Relaxed structures: Tl2HgGeBr6

In Tl2HgGeBr6, one Tl atom in 6 (site 1 of 2) was replaced by In, Pt or Pb. All runs used one cell of 30 atoms, in which the atoms and the lattice relaxed.

Tl2HgGeBr6 (R3), relaxed in PBEsol (VASP):
{"group": "R3", "cell": {"a": 7.64, "c": 18.852}, "sites": [["Br", "9b", 0.0943, 0.7598, 0.2912], ["Br", "9b", 0.096, 0.3451, 0.7916], ["Ge", "3a", 0, 0, 0.2144], ["Hg", "3a", 0, 0, 0.7153], ["Tl", "3a", 0, 0, 0.494], ["Tl", "3a", 0, 0, 0.9935]]}

In substituting for Tl (site 1 of 2) in Tl2HgGeBr6 (R3), 1 in 6, relaxed in PBEsol (VASP):
30
Lattice="3.82 6.6164 0 3.82 -6.6164 0 0 0 -18.8475" pbc="T T T"
Hg 3.82 2.205 -17.954
Br 2.128 0.559 -16.508
Br 6.093 1.563 -16.508
Br 3.24 4.495 -16.508
Tl 3.82 -2.205 -15.835
Ge 0 0 -14.799
Br 4.378 -4.399 -13.368
Br 1.642 -1.592 -13.368
Br 5.441 -0.626 -13.368
Tl 3.82 2.205 -12.67
Hg 3.82 -2.205 -11.642
Br 3.236 0.076 -10.207
Br 5.956 2.765 -10.207
Br 2.268 3.776 -10.207
Tl 0 0 -9.528
Ge 3.82 2.205 -8.509
Br 5.462 0.622 -7.071
Br 1.628 1.575 -7.071
Br 4.37 4.419 -7.071
Tl 3.82 -2.205 -6.426
Hg 0 0 -5.34
Br 3.224 -4.319 -3.941
Br 5.948 -1.665 -3.941
Br 2.288 -0.633 -3.941
Tl 3.82 2.205 -3.253
Ge 3.82 -2.205 -2.238
Br 4.391 0.001 -0.792
Br 1.625 2.813 -0.792
Br 5.443 3.802 -0.792
In 0 0 -0.053

Pt substituting for Tl (site 1 of 2) in Tl2HgGeBr6 (R3), 1 in 6, spin-polarized, relaxed in PBEsol (VASP):
30
Lattice="3.5169 6.3406 -0.0717 3.4731 -6.3154 0.0595 0.0399 0.2484 -22.9687" pbc="T T T"
Pt 6.905 0.241 -22.264
Hg 3.34 2.451 -22.252
Br 5.76 1.981 -20.941
Br 1.9 0.405 -20.78
Br 2.517 4.576 -20.668
Tl 3.245 -1.952 -18.837
Ge 6.773 0.286 -18.105
Br 4.556 0.105 -16.921
Br 4.054 -4.067 -16.685
Br 0.956 -1.461 -16.706
Tl 3.324 2.406 -14.979
Br 5.816 1.89 -12.978
Br 2.207 0.143 -12.94
Br 5.847 -1.919 -12.453
Hg 3.251 -2.125 -12.252
Ge 3.517 2.205 -10.73
Tl 0.236 0.325 -10.35
Br 1.861 -2.54 -9.763
Br 4.291 0.172 -9.343
Br 1.914 2.845 -8.858
Hg 0.442 -0.21 -7.109
Tl 3.412 -1.737 -6.974
Br 2.887 -4.007 -4.607
Br 5.733 -1.726 -4.512
Br 2.338 -0.343 -4.139
Ge 3.732 -2.155 -3.072
Tl 3.738 2.225 -3.008
Br 1.136 1.84 -0.864
Br 4.845 -0.062 -0.705
Br 4.486 4.497 -0.651

Pb substituting for Tl (site 1 of 2) in Tl2HgGeBr6 (R3), 1 in 6, spin-polarized, relaxed in PBEsol (VASP):
30
Lattice="3.7909 6.5661 0 3.7909 -6.5661 0 0 0 -19.9145" pbc="T T T"
Pb 0 0 -19.485
Hg 3.791 2.189 -19.123
Br 2.159 0.563 -17.479
Br 6.015 1.589 -17.479
Br 3.199 4.415 -17.479
Tl 3.791 -2.189 -16.595
Ge 0 0 -15.494
Br 4.292 -4.369 -14.191
Br 1.652 -1.532 -14.191
Br 5.429 -0.665 -14.191
Tl 3.791 2.189 -13.453
Hg 3.791 -2.189 -12.141
Br 3.105 0.147 -11.049
Br 5.902 2.615 -11.049
Br 2.366 3.804 -11.049
Tl 0 0 -10.006
Ge 3.791 2.189 -9.004
Br 5.303 0.576 -7.659
Br 1.638 1.686 -7.659
Br 4.432 4.305 -7.659
Tl 3.791 -2.189 -6.513
Hg 0 0 -5.809
Br 3.17 -4.263 -3.988
Br 5.898 -1.689 -3.988
Br 2.305 -0.614 -3.988
Tl 3.791 2.189 -3.169
Ge 3.791 -2.189 -2.575
Br 4.737 0.07 -0.767
Br 1.483 2.428 -0.767
Br 5.152 4.068 -0.767
